Relaxed structures: PtMg2

In PtMg2, one Mg atom in 16 was replaced by Zn, Cd or Sn. All runs used one cell of 24 atoms, in which the atoms and the lattice relaxed.

Zn substituting for Mg in PtMg2 (Fm-3m), 1 in 16, relaxed in PBE (VASP):
{"group": "F-43m", "cell": {"a": 12.513}, "sites": [["Mg", "4b", 0, 0, 0.5], ["Mg", "4c", 0.25, 0.25, 0.25], ["Mg", "4d", 0.25, 0.25, 0.75], ["Mg", "24f", 0, 0, 0.2483], ["Mg", "24g", 0.0013, 0.25, 0.25], ["Pt", "16e", 0.123, 0.123, 0.123], ["Pt", "16e", 0.1249, 0.1249, 0.6249], ["Zn", "4a", 0, 0, 0]]}

Cd substituting for Mg in PtMg2 (Fm-3m), 1 in 16, relaxed in PBE (VASP):
{"group": "F-43m", "cell": {"a": 12.581}, "sites": [["Cd", "4a", 0, 0, 0], ["Mg", "4b", 0, 0, 0.5], ["Mg", "4c", 0.25, 0.25, 0.25], ["Mg", "4d", 0.25, 0.25, 0.75], ["Mg", "24f", 0, 0, 0.2492], ["Mg", "24g", 0.0003, 0.25, 0.25], ["Pt", "16e", 0.1249, 0.1249, 0.6249], ["Pt", "16e", 0.1271, 0.1271, 0.1271]]}

Sn substituting for Mg in PtMg2 (Fm-3m), 1 in 16, relaxed in PBE (VASP):
{"group": "F-43m", "cell": {"a": 12.592}, "sites": [["Mg", "4b", 0, 0, 0.5], ["Mg", "4c", 0.25, 0.25, 0.25], ["Mg", "4d", 0.25, 0.25, 0.75], ["Mg", "24f", 0, 0, 0.2534], ["Mg", "24g", 0.0004, 0.25, 0.25], ["Pt", "16e", 0.124, 0.124, 0.124], ["Pt", "16e", 0.1253, 0.1253, 0.6253], ["Sn", "4a", 0, 0, 0]]}
